Tetragonal Ta5Sn3 from first principles

This crystal was modelled from Ta5Ga3 (I4/mcm) by replacing Ga by Sn.

VASP relaxed the cell in r2SCAN, with PBE PAW potentials (Sn_d, Ta_pv), a 450 eV cutoff, Gaussian smearing of 0.1 eV. That geometry also served for SG4 (VASP). A copy was also relaxed with PBEsol (VASP) and the machine-learned potential PET-MAD-S 1.6.

Computing times, on virtual CPUs of a shared Intel Xeon server
Method | k-points | One run
r2SCAN (VASP) | 6×6×6 | not given
r2SCAN (GPAW) | 6×6×6 | 18 min on 8 CPUs
PBEsol (VASP) | 6×6×6 | not given
SG4 (VASP) | 6×6×6 | not given
r2SCAN+rVV10 (VASP) | 6×6×6 | not given
PET-MAD-S 1.6 | n/a | under 1 s on 1 CPU
One run is the wall time to compute the 16-atom cell from scratch, at fixed geometry with those k-points, plus any analysis of its bands, orbitals and charges, which differs between methods.

SG4 is a GGA for solids, built on the semiclassical atom's expansion to fourth order. The density of states is a broadened average over interpolated bands, and can be 20% or more from the value at the Fermi level itself. A review of the runs doubts the density of states, as the average over energy may be far from the value at the Fermi level itself, and can even change the other way.

{"space_group": "I4/mcm (No. 140)", "abc_angstrom": [10.68, 10.68, 5.364], "angles": [90, 90, 90], "sites": [["Sn", "4a", 0, 0, 0.25], ["Sn", "8h", 0.33, 0.17, 0], ["Ta", "4b", 0, 0.5, 0.25], ["Ta", "16k", 0.073, 0.2349, 0]]}

At 0 K, PET-MAD-S 1.6 finds no imaginary vibration at the zone centre.

Property | r2SCAN | PBEsol | PET-MAD-S 1.6 | SG4
Formation energy (eV/atom) | 0.012 | −0.025 | −0.008 | n/a
Volume per atom (Å³) | 19.12 | 18.76 | 19.10 | n/a
Bulk modulus (GPa) | n/a | n/a | 162 | n/a
Density of states within 0.4 eV of E_F (states/eV per atom) | 0.51 | 0.57 | n/a | 0.57

It has no band gap in r2SCAN, and the states at the Fermi level are mainly Ta d.